Triclinic PdPt3Te2Se2S4 from first principles

PdPt3Te2Se2S4 was modelled from Pd2TeSeS2 (P21; itself made from PdSeS by substitution) by replacing 75% of the Pd by Pt in an ordered pattern.

How was it computed?
The DFT code relaxed the cell in PBEsol, with the DFT code's soft PAW datasets, plane waves to 420 eV, Gaussian smearing of 0.1 eV.

Computing times, on virtual CPUs of a shared Intel Xeon (Granite Rapids) server
Method | k-points | One run
PBEsol | 6×4×6 | 6.2 min on 2 CPUs
One run is the wall time to compute the 12-atom cell from scratch, at fixed geometry with those k-points, plus any analysis of its bands, orbitals and charges, which differs between methods.

Spin-orbit coupling is left out of the properties listed below, though the crystal holds Pt and Te. The formation energy's elemental references include the S8 molecule. In PBEsol, the conduction edge lies off the points of symmetry and was only roughly located, which at times puts the electron mass 10% or more off. In PBEsol, the valence edge lies off the points of symmetry and was only roughly located, which at times puts the hole mass 10% or more off.

What does the calculation predict?
Band gap (eV): PBEsol gives 0.86
Formation energy (eV/atom): PBEsol gives −0.295
Volume per atom (Å³): PBEsol gives 22.07
Harmonic-mean electron mass (m_e): PBEsol gives 0.538
Harmonic-mean hole mass (m_e): PBEsol gives 0.70

In PBEsol the gap is indirect. The machine-learned potential MACE-MPA-0 has no result, as it relaxes the crystal to another structure.

Where are the atoms?
The crystal is triclinic (P1). Its primitive cell in extended XYZ format, in Å:
12
Lattice="5.6184 0.0009 -0.0048 0.0022 8.1439 0.0086 -0.0046 0.0061 5.7891" pbc="T T T"
S 1.395 7.431 1.34
S 4.219 0.551 2.803
S 1.419 4.618 2.979
S 4.215 3.362 4.468
Se 2.935 7.414 4.239
Se 2.678 3.335 1.559
Pt 2.085 4.049 5.103
Pt 0.741 8.116 3.461
Pt 3.526 8.123 0.696
Pd 4.88 4.034 2.335
Te 0.162 0.98 5.736
Te 5.443 5.037 0.048